Computed properties of MgCu7O8 (Pm)

This crystal was derived from MgZn7O8 (Pm; itself made from ZnO by substitution) by replacing Zn by Cu.

Method
VASP relaxed the cell in PBEsol, with PBE PAW potentials (O, Mg, Cu), a 520 eV cutoff, Gaussian smearing of 0.1 eV. A copy was also relaxed with the machine-learned potential MACE-MPA-0.

Computing times, on virtual CPUs of a shared server
Method | k-points | One run
PBEsol (VASP) | 6×10×3 | 2.2 min on 16 CPUs
r2SCAN (VASP) | 6×10×3 | 6.7 min on 12 CPUs
MACE-MPA-0 | n/a | under 1 s on 1 CPU
One run is the wall time to compute the 16-atom cell from scratch, at fixed geometry with those k-points, plus any analysis of its bands, orbitals and charges, which differs between methods.

The density of states is a broadened average over interpolated bands, and can be 20% or more from the value at the Fermi level itself.

Properties
Method | Formation energy (eV/atom) | Volume per atom (Å³) | Bulk modulus (GPa) | Density of states within 0.4 eV of E_F (states/eV per atom)
PBEsol | −0.741 | 11.17 | n/a | 0.96
MACE-MPA-0 | −0.824 | 11.67 | 117 | n/a

It has no band gap in PBEsol, and the states at the Fermi level are mainly Cu d and O p. In GPAW, PBEsol gives a formation energy of −0.672 eV/atom.

Stability
At 0 K, MACE-MPA-0 finds no imaginary vibration in a supercell of 64 atoms.

Structure
The crystal is monoclinic (Pm). Its primitive cell in extended XYZ format, in Å:
16
Lattice="5.4471 0 -0.011 0 3.1873 0 -1.8363 0 10.2974" pbc="T T T"
O -0.014 0 9.609
O 1.831 0 7.107
O 3.635 0 4.522
O -0.003 0 1.923
O 2.707 1.594 9.653
O -0.894 1.594 7.081
O 0.93 1.594 4.541
O 2.677 1.594 1.905
Mg 3.572 0 2.542
Cu -1.822 0 10.296
Cu -0.01 0 7.686
Cu 1.813 0 5.164
Cu 0.873 1.594 10.271
Cu 2.739 1.594 7.717
Cu -0.906 1.594 5.117
Cu 0.834 1.594 2.619